Relaxed structures: Eu3Ni4In4

In Eu3Ni4In4, every Ni atom was replaced by Co, Pd or Pt. Each began in the structure of Eu3Ni4In4, and the atoms and the lattice relaxed within its symmetry.

Eu3Pt4In4 (I-43m), held on the lattice of Eu3Ni4In4, spin-polarized, relaxed in PBEsol (VASP):
{"group": "I-43m", "cell": {"a": 7.729}, "sites": [["Eu", "6b", 0, 0, 0.5], ["In", "8c", 0.1967, 0.1967, 0.1967], ["Pt", "8c", 0.1243, 0.1243, 0.8757]]}
